Relaxed structures: SrPb3

Biaxial strain was applied to SrPb3 in the (001) plane. Positive strain is tensile. The atoms and the rest of the lattice relaxed, so that the only stress is the imposed one.

SrPb3 (Pm-3m), unstable to distortion according to a learned potential, relaxed in LAK (VASP):
{"group": "Pm-3m", "cell": {"a": 5.165}, "sites": [["Pb", "3c", 0, 0.5, 0.5], ["Sr", "1a", 0, 0, 0]]}

SrPb3 (Pm-3m), -1% biaxial strain in the (001) plane, relaxed in r2SCAN (VASP):
{"group": "P4/mmm", "cell": {"a": 4.959, "c": 5.065}, "sites": [["Pb", "1c", 0.5, 0.5, 0], ["Pb", "2e", 0, 0.5, 0.5], ["Sr", "1a", 0, 0, 0]]}

SrPb3 (Pm-3m), -1% biaxial strain in the (001) plane, relaxed in PBEsol (Quantum ESPRESSO):
{"group": "P4/mmm", "cell": {"a": 4.89, "c": 4.994}, "sites": [["Pb", "1c", 0.5, 0.5, 0], ["Pb", "2e", 0, 0.5, 0.5], ["Sr", "1a", 0, 0, 0]]}

SrPb3 (Pm-3m), -2% biaxial strain in the (001) plane, relaxed in r2SCAN (VASP):
{"group": "P4/mmm", "cell": {"a": 4.908, "c": 5.113}, "sites": [["Pb", "1c", 0.5, 0.5, 0], ["Pb", "2e", 0, 0.5, 0.5], ["Sr", "1a", 0, 0, 0]]}

SrPb3 (Pm-3m), -2% biaxial strain in the (001) plane, relaxed in PBEsol (Quantum ESPRESSO):
{"group": "P4/mmm", "cell": {"a": 4.841, "c": 5.042}, "sites": [["Pb", "1c", 0.5, 0.5, 0], ["Pb", "2e", 0, 0.5, 0.5], ["Sr", "1a", 0, 0, 0]]}

SrPb3 (Pm-3m), -3% biaxial strain in the (001) plane, relaxed in r2SCAN (VASP):
{"group": "P4/mmm", "cell": {"a": 4.858, "c": 5.16}, "sites": [["Pb", "1c", 0.5, 0.5, 0], ["Pb", "2e", 0, 0.5, 0.5], ["Sr", "1a", 0, 0, 0]]}

SrPb3 (Pm-3m), -3% biaxial strain in the (001) plane, relaxed in PBEsol (Quantum ESPRESSO):
{"group": "P4/mmm", "cell": {"a": 4.791, "c": 5.088}, "sites": [["Pb", "1c", 0.5, 0.5, 0], ["Pb", "2e", 0, 0.5, 0.5], ["Sr", "1a", 0, 0, 0]]}

SrPb3 (Pm-3m), -3% biaxial strain in the (001) plane, relaxed in LAK (VASP):
{"group": "P4/mmm", "cell": {"a": 5.01, "c": 5.331}, "sites": [["Pb", "1c", 0.5, 0.5, 0], ["Pb", "2e", 0, 0.5, 0.5], ["Sr", "1a", 0, 0, 0]]}

SrPb3 (Pm-3m), -3% biaxial strain in the (001) plane, other dimensions held, relaxed in r2SCAN (VASP):
{"group": "P4/mmm", "cell": {"a": 4.858, "c": 5.009}, "sites": [["Pb", "1c", 0.5, 0.5, 0], ["Pb", "2e", 0, 0.5, 0.5], ["Sr", "1a", 0, 0, 0]]}

SrPb3 (Pm-3m), -3% biaxial strain in the (001) plane, other dimensions held, relaxed in PBEsol (Quantum ESPRESSO):
{"group": "P4/mmm", "cell": {"a": 4.791, "c": 4.94}, "sites": [["Pb", "1c", 0.5, 0.5, 0], ["Pb", "2e", 0, 0.5, 0.5], ["Sr", "1a", 0, 0, 0]]}
